Relaxed structures: BaAg2SiSe4

In BaAg2SiSe4, every Si atom was replaced by Ge or Sn. Each began in the structure of BaAg2SiSe4, and the atoms and the lattice relaxed within its symmetry.

BaAg2SiSe4 (I-42m), relaxed in HSE06 (VASP):
{"group": "I-42m", "cell": {"a": 7.093, "c": 8.408}, "sites": [["Ag", "4d", 0, 0.5, 0.25], ["Ba", "2a", 0, 0, 0], ["Se", "8i", 0.1866, 0.1866, 0.3469], ["Si", "2b", 0, 0, 0.5]]}

BaAg2SiSe4 (I-42m), relaxed in PBEsol (GPAW):
{"group": "I-42m", "cell": {"a": 7.005, "c": 8.276}, "sites": [["Ag", "4d", 0, 0.5, 0.25], ["Ba", "2a", 0, 0, 0], ["Se", "8i", 0.1902, 0.1902, 0.3439], ["Si", "2b", 0, 0, 0.5]]}

BaAg2SiSe4 (I-42m), relaxed in mBEEF (VASP):
{"group": "I-42m", "cell": {"a": 7.088, "c": 8.588}, "sites": [["Ag", "4d", 0, 0.5, 0.25], ["Ba", "2a", 0, 0, 0], ["Se", "8i", 0.1855, 0.1855, 0.3484], ["Si", "2b", 0, 0, 0.5]]}

BaAg2GeSe4 (I-42m), unstable to distortion according to a learned potential, relaxed in HSE06 (VASP):
{"group": "I-42m", "cell": {"a": 7.158, "c": 8.47}, "sites": [["Ag", "4d", 0, 0.5, 0.25], ["Ba", "2a", 0, 0, 0], ["Ge", "2b", 0, 0, 0.5], ["Se", "8i", 0.1911, 0.1911, 0.3412]]}

BaAg2GeSe4 (I-42m), unstable to distortion according to a learned potential, relaxed in PBEsol (GPAW):
{"group": "I-42m", "cell": {"a": 7.066, "c": 8.324}, "sites": [["Ag", "4d", 0, 0.5, 0.25], ["Ba", "2a", 0, 0, 0], ["Ge", "2b", 0, 0, 0.5], ["Se", "8i", 0.1949, 0.1949, 0.3374]]}

BaAg2GeSe4 (I-42m), unstable to distortion according to a learned potential, relaxed in mBEEF (VASP):
{"group": "I-42m", "cell": {"a": 7.132, "c": 8.674}, "sites": [["Ag", "4d", 0, 0.5, 0.25], ["Ba", "2a", 0, 0, 0], ["Ge", "2b", 0, 0, 0.5], ["Se", "8i", 0.1908, 0.1908, 0.3426]]}

BaAg2SnSe4 (I-42m), unstable to distortion according to a learned potential, relaxed in HSE06 (VASP):
{"group": "I-42m", "cell": {"a": 7.292, "c": 8.589}, "sites": [["Ag", "4d", 0, 0.5, 0.25], ["Ba", "2a", 0, 0, 0], ["Se", "8i", 0.2004, 0.2004, 0.3309], ["Sn", "2b", 0, 0, 0.5]]}

BaAg2SnSe4 (I-42m), unstable to distortion according to a learned potential, relaxed in PBEsol (GPAW):
{"group": "I-42m", "cell": {"a": 7.197, "c": 8.418}, "sites": [["Ag", "4d", 0, 0.5, 0.25], ["Ba", "2a", 0, 0, 0], ["Se", "8i", 0.2039, 0.2039, 0.3259], ["Sn", "2b", 0, 0, 0.5]]}

BaAg2SnSe4 (I-42m), unstable to distortion according to a learned potential, relaxed in mBEEF (VASP):
{"group": "I-42m", "cell": {"a": 7.288, "c": 8.82}, "sites": [["Ag", "4d", 0, 0.5, 0.25], ["Ba", "2a", 0, 0, 0], ["Se", "8i", 0.2003, 0.2003, 0.3325], ["Sn", "2b", 0, 0, 0.5]]}

BaAg2GeSe4 (I-42m), held on the lattice of BaAg2SiSe4, relaxed in HSE06 (VASP):
{"group": "I-42m", "cell": {"a": 7.093, "c": 8.408}, "sites": [["Ag", "4d", 0, 0.5, 0.25], ["Ba", "2a", 0, 0, 0], ["Ge", "2b", 0, 0, 0.5], ["Se", "8i", 0.1924, 0.1924, 0.3413]]}

BaAg2GeSe4 (I-42m), held on the lattice of BaAg2SiSe4, relaxed in PBEsol (GPAW):
{"group": "I-42m", "cell": {"a": 7.005, "c": 8.276}, "sites": [["Ag", "4d", 0, 0.5, 0.25], ["Ba", "2a", 0, 0, 0], ["Ge", "2b", 0, 0, 0.5], ["Se", "8i", 0.1959, 0.1959, 0.3376]]}

BaAg2GeSe4 (I-42m), held on the lattice of BaAg2SiSe4, relaxed in r2SCAN (VASP):
{"group": "I-42m", "cell": {"a": 7.092, "c": 8.358}, "sites": [["Ag", "4d", 0, 0.5, 0.25], ["Ba", "2a", 0, 0, 0], ["Ge", "2b", 0, 0, 0.5], ["Se", "8i", 0.1934, 0.1934, 0.3407]]}

BaAg2GeSe4 (I-42m), held on the lattice of BaAg2SiSe4, relaxed in mBEEF (VASP):
{"group": "I-42m", "cell": {"a": 7.087, "c": 8.59}, "sites": [["Ag", "4d", 0, 0.5, 0.25], ["Ba", "2a", 0, 0, 0], ["Ge", "2b", 0, 0, 0.5], ["Se", "8i", 0.1916, 0.1916, 0.3423]]}
